Relaxed structures: MoVS3Te

In MoVS3Te, one Mo atom in 6 (3-fold site) was replaced by Cr, Fe or Sb. All runs used one cell of 36 atoms, in which the atoms and the lattice relaxed.

MoVS3Te (P3m1), spin-polarized, relaxed in rVV10:
{"group": "P3m1", "cell": {"a": 3.314, "c": 25.269}, "sites": [["Mo", "1b", "1/3", "2/3", 0.1085], ["Mo", "1b", "1/3", "2/3", 0.6362], ["S", "1a", 0, 0, 0.0494], ["S", "1a", 0, 0, 0.575], ["S", "1a", 0, 0, 0.6974], ["S", "1b", "1/3", "2/3", 0.3132], ["S", "1b", "1/3", "2/3", 0.8161], ["S", "1b", "1/3", "2/3", 0.9323], ["Te", "1a", 0, 0, 0.1866], ["Te", "1b", "1/3", "2/3", 0.4438], ["V", "1a", 0, 0, 0.3671], ["V", "1a", 0, 0, 0.8743]]}

Cr substituting for Mo (3-fold site) in MoVS3Te (P3m1), 1 in 6, spin-polarized, relaxed in rVV10:
{"group": "P31m", "cell": {"a": 5.726, "c": 25.211}, "sites": [["Cr", "1a", 0, 0, 0.8911], ["Mo", "1a", 0, 0, 0.3639], ["Mo", "2b", "1/3", "2/3", 0.3639], ["Mo", "2b", "1/3", "2/3", 0.892], ["S", "1a", 0, 0, 0.0667], ["S", "1a", 0, 0, 0.1832], ["S", "1a", 0, 0, 0.6877], ["S", "2b", "1/3", "2/3", 0.0666], ["S", "2b", "1/3", "2/3", 0.1832], ["S", "2b", "1/3", "2/3", 0.6879], ["S", "3c", 0, 0.3201, 0.9489], ["S", "3c", 0, 0.3333, 0.3024], ["S", "3c", 0, 0.3333, 0.4253], ["Te", "1a", 0, 0, 0.5567], ["Te", "2b", "1/3", "2/3", 0.5567], ["Te", "3c", 0, 0.3264, 0.8149], ["V", "3c", 0, 0.3335, 0.6336], ["V", "3c", 0, 0.3336, 0.1249]]}

Fe substituting for Mo (3-fold site) in MoVS3Te (P3m1), 1 in 6, spin-polarized, relaxed in rVV10:
{"group": "P31m", "cell": {"a": 5.715, "c": 25.219}, "sites": [["Fe", "1a", 0, 0, 0.8916], ["Mo", "1a", 0, 0, 0.3643], ["Mo", "2b", "1/3", "2/3", 0.3643], ["Mo", "2b", "1/3", "2/3", 0.8916], ["S", "1a", 0, 0, 0.0669], ["S", "1a", 0, 0, 0.1833], ["S", "1a", 0, 0, 0.688], ["S", "2b", "1/3", "2/3", 0.0665], ["S", "2b", "1/3", "2/3", 0.1832], ["S", "2b", "1/3", "2/3", 0.6887], ["S", "3c", 0, 0.3179, 0.948], ["S", "3c", 0, 0.3333, 0.3027], ["S", "3c", 0, 0.3333, 0.4257], ["Te", "1a", 0, 0, 0.5572], ["Te", "2b", "1/3", "2/3", 0.5572], ["Te", "3c", 0, 0.3225, 0.8131], ["V", "3c", 0, 0.3335, 0.1249], ["V", "3c", 0, 0.3336, 0.6341]]}

Sb substituting for Mo (3-fold site) in MoVS3Te (P3m1), 1 in 6, spin-polarized, relaxed in rVV10:
{"group": "P31m", "cell": {"a": 5.765, "c": 25.599}, "sites": [["Mo", "1a", 0, 0, 0.3639], ["Mo", "2b", "1/3", "2/3", 0.3639], ["Mo", "2b", "1/3", "2/3", 0.8884], ["S", "1a", 0, 0, 0.0712], ["S", "1a", 0, 0, 0.186], ["S", "1a", 0, 0, 0.6818], ["S", "2b", "1/3", "2/3", 0.0718], ["S", "2b", "1/3", "2/3", 0.186], ["S", "2b", "1/3", "2/3", 0.6817], ["S", "3c", 0, 0.3333, 0.3036], ["S", "3c", 0, 0.3333, 0.4241], ["S", "3c", 0, 0.3863, 0.9549], ["Sb", "1a", 0, 0, 0.9104], ["Te", "1a", 0, 0, 0.5533], ["Te", "2b", "1/3", "2/3", 0.5533], ["Te", "3c", 0, 0.3386, 0.8076], ["V", "3c", 0, 0.333, 0.1288], ["V", "3c", 0, 0.3334, 0.6288]]}
